Relaxed structures: LaAgCuGe2

One point defect at a time was put into LaAgCuGe2: Ag-on-Cu antisite; La vacancy; La interstitial. The perfect cell has 25 atoms. Its lattice was held, and the atoms relaxed.

A neutral Ag-on-Cu antisite in LaAgCuGe2 (I-4m2), 25-atom cell, relaxed in r2SCAN:
{"group": "I-4", "cell": {"a": 9.614, "c": 10.592}, "sites": [["Ag", "2c", 0, 0.5, 0.25], ["Ag", "2d", 0, 0.5, 0.75], ["Ag", "8g", 0.0984, 0.799, 0.2496], ["Cu", "8g", 0.0968, 0.8002, 0.7507], ["Ge", "4e", 0, 0, 0.1173], ["Ge", "8g", 0.1024, 0.3, 0.62], ["Ge", "8g", 0.105, 0.2906, 0.3868], ["La", "2b", 0, 0, 0.5], ["La", "8g", 0.0993, 0.3002, 0.9984]]}

A neutral Ag-on-Cu antisite in LaAgCuGe2 (I-4m2), 25-atom cell, relaxed in PBEsol:
{"group": "I-4", "cell": {"a": 9.511, "c": 10.486}, "sites": [["Ag", "2c", 0, 0.5, 0.25], ["Ag", "2d", 0, 0.5, 0.75], ["Ag", "8g", 0.0987, 0.7992, 0.2497], ["Cu", "8g", 0.0968, 0.8, 0.7509], ["Ge", "4e", 0, 0, 0.1179], ["Ge", "8g", 0.1021, 0.3002, 0.6203], ["Ge", "8g", 0.1049, 0.2906, 0.3857], ["La", "2b", 0, 0, 0.5], ["La", "8g", 0.0993, 0.3002, 0.9986]]}

A neutral La vacancy in LaAgCuGe2 (I-4m2), 25-atom cell, relaxed in r2SCAN:
{"group": "I-4", "cell": {"a": 9.614, "c": 10.592}, "sites": [["Ag", "2c", 0, 0.5, 0.25], ["Ag", "8g", 0.097, 0.8041, 0.7527], ["Cu", "2d", 0, 0.5, 0.75], ["Cu", "8g", 0.0994, 0.7993, 0.2523], ["Ge", "4e", 0, 0, 0.3839], ["Ge", "8g", 0.098, 0.2988, 0.1159], ["Ge", "8g", 0.1015, 0.3006, 0.8817], ["La", "8g", 0.1039, 0.3021, 0.5006]]}

A neutral La vacancy in LaAgCuGe2 (I-4m2), 25-atom cell, relaxed in PBEsol:
{"group": "I-4", "cell": {"a": 9.511, "c": 10.486}, "sites": [["Ag", "2c", 0, 0.5, 0.25], ["Ag", "8g", 0.0978, 0.8031, 0.752], ["Cu", "2d", 0, 0.5, 0.75], ["Cu", "8g", 0.1001, 0.7987, 0.2529], ["Ge", "4e", 0, 0, 0.383], ["Ge", "8g", 0.0973, 0.2981, 0.1169], ["Ge", "8g", 0.1012, 0.2999, 0.8808], ["La", "8g", 0.1028, 0.3016, 0.5006]]}

A neutral La interstitial in LaAgCuGe2 (I-4m2), 25-atom cell, relaxed in r2SCAN:
26
Lattice="6.4491 2.1497 -5.2961 2.1497 -6.4491 -5.2961 -2.1497 6.4491 -5.2961" pbc="T T T"
Ag 6.475 -0.019 -13.053
La 4.299 2.15 -12.881
La 0.341 -0.024 -10.31
La 4.305 -0.025 -10.294
La 4.294 4.324 -10.294
Ge 6.456 -1.949 -9.241
Ge 2.143 6.249 -9.241
Ge 2.15 -2.15 -9.121
Ge 6.435 2.145 -9.089
Ge 2.164 2.155 -9.089
Ag 4.274 -2.131 -7.757
Ag 4.299 2.15 -7.786
Cu 2.355 -0.014 -7.747
Cu 6.532 0.098 -7.686
Ag 0.01 2.177 -7.717
Cu 2.067 4.201 -7.686
Ge 4.438 -0.027 -6.408
Ge 4.161 4.326 -6.408
Ge 0 4.299 -6.315
Ge 3.958 -4.236 -6.25
Ge 0.342 -0.063 -6.25
Cu 4.299 2.15 -5.257
La 2.15 -2.15 -5.033
La 1.809 2.174 -5.014
Cu -0.205 2.163 -2.451
Ag 2.14 -0.028 -2.421

A neutral La interstitial in LaAgCuGe2 (I-4m2), 25-atom cell, relaxed in PBEsol:
26
Lattice="6.3803 2.1268 -5.2429 2.1268 -6.3803 -5.2429 -2.1268 6.3803 -5.2429" pbc="T T T"
Ag 6.387 -0.04 -12.906
La 4.254 2.127 -12.525
La 4.275 -0.08 -10.202
La 0.351 -0.037 -10.194
La 4.232 4.333 -10.202
Ge 6.418 -1.989 -9.074
Ge 2.207 2.148 -9.108
Ge 6.3 2.105 -9.108
Ge 2.089 6.243 -9.074
Ge 2.127 -2.127 -9.028
Cu 2.447 0.024 -7.76
Ag 4.246 -2.087 -7.663
Cu 6.448 0.124 -7.644
Ag 0.074 2.111 -7.647
Ag 4.254 2.127 -7.64
Cu 2.06 4.13 -7.644
Ge 3.735 -4.176 -6.301
Ge 0.518 -0.077 -6.301
Ge 4.412 -0.01 -6.298
Ge 0 4.254 -6.303
Ge 4.095 4.263 -6.298
Cu 4.254 2.127 -5.055
La 1.776 2.164 -4.951
La 2.127 -2.127 -4.936
Cu -0.32 2.103 -2.517
Ag 2.053 0.016 -2.404
